Relaxed structures: Ba3Cr2O8

In Ba3Cr2O8, one Cr atom in 4 was replaced by Mn, Fe or W. All runs used one cell of 26 atoms, in which the atoms and the lattice relaxed.

Ba3Cr2O8 (R-3m), spin-polarized, relaxed in PBEsol:
{"group": "R-3m", "cell": {"a": 5.684, "c": 21.21}, "sites": [["Ba", "3a", 0, 0, 0], ["Ba", "6c", 0, 0, 0.2058], ["Cr", "6c", 0, 0, 0.407], ["O", "6c", 0, 0, 0.3277], ["O", "18h", 0.0091, 0.5046, 0.232]]}

Mn substituting for Cr in Ba3Cr2O8 (R-3m), 1 in 4, spin-polarized, relaxed in PBEsol:
26
Lattice="-2.8386 4.9166 0 2.8386 4.9166 0 -2.8386 1.6389 -14.1489" pbc="T T T"
O -2.839 8.194 -14.034
Mn -2.839 4.917 -12.589
O -2.839 3.326 -12.002
O -4.216 5.712 -12.002
O -1.461 5.712 -12.002
Ba -2.839 8.194 -11.452
Ba 0 6.555 -9.776
O -1.455 4.118 -9.221
O -2.839 6.514 -9.221
O -1.383 9.034 -9.221
Cr -2.839 4.917 -8.636
O 0 6.555 -7.192
Ba 0 3.278 -7.074
O -2.839 4.917 -6.956
Cr 0 6.555 -5.511
O -1.457 2.436 -4.921
O 0 4.96 -4.921
O -1.381 7.353 -4.921
Ba -2.839 4.917 -4.368
Ba 0 3.278 -2.7
O -1.382 5.758 -2.154
O 1.382 5.758 -2.154
O 0 8.151 -2.154
Cr 0 6.555 -1.564
O 0 3.278 -0.112
Ba 0 0 0

Fe substituting for Cr in Ba3Cr2O8 (R-3m), 1 in 4, spin-polarized, relaxed in PBEsol:
26
Lattice="-2.8364 4.9489 -0.0342 2.8365 4.9489 -0.0342 -2.8365 1.7479 -14.1477" pbc="T T T"
O -2.852 8.606 -14.134
Ba -2.853 11.468 -14.096
Fe -2.852 4.994 -12.611
O -2.853 3.351 -11.975
O -4.34 5.663 -11.975
O -1.365 5.663 -11.975
Ba -2.852 8.29 -11.56
Ba -0.016 6.629 -9.903
O -1.479 4.169 -9.184
O -2.852 6.554 -9.216
O -1.388 9.118 -9.219
Cr -2.852 4.972 -8.638
O -0.018 6.636 -7.208
Ba -0.015 3.328 -7.071
O -2.853 4.987 -6.964
Cr -0.016 6.641 -5.539
O -1.392 7.44 -4.961
O -1.476 2.49 -4.929
O -0.016 5.053 -4.941
Ba -2.852 5.007 -4.371
Ba -0.016 3.366 -2.602
O -0.016 8.22 -2.287
O -1.399 5.868 -2.18
O 1.367 5.868 -2.18
Cr -0.016 6.66 -1.631
O -0.015 3.799 -0.137

W substituting for Cr in Ba3Cr2O8 (R-3m), 1 in 4, spin-polarized, relaxed in PBEsol:
26
Lattice="-2.8815 4.9909 0 2.8815 4.9909 0 -2.8815 1.6636 -14.1598" pbc="T T T"
O -2.881 8.318 -13.956
W -2.881 4.991 -12.606
O -2.881 3.311 -12.008
O -4.336 5.831 -12.008
O -1.427 5.831 -12.008
Ba -2.881 8.318 -11.281
Ba 0 6.654 -9.638
O -1.481 4.182 -9.269
O -2.881 6.608 -9.269
O -1.4 9.173 -9.269
Cr -2.881 4.991 -8.639
O 0 6.654 -7.183
Ba 0 3.327 -7.073
O -2.881 4.991 -6.953
Cr 0 6.654 -5.492
O -1.483 2.471 -4.928
O 0 5.039 -4.928
O -1.399 7.462 -4.928
Ba -2.881 4.991 -4.383
Ba 0 3.327 -2.84
O -1.397 5.848 -2.135
O 1.397 5.848 -2.135
O 0 8.268 -2.135
Cr 0 6.654 -1.527
O 0 3.327 -0.216
Ba -2.881 4.991 -0.194
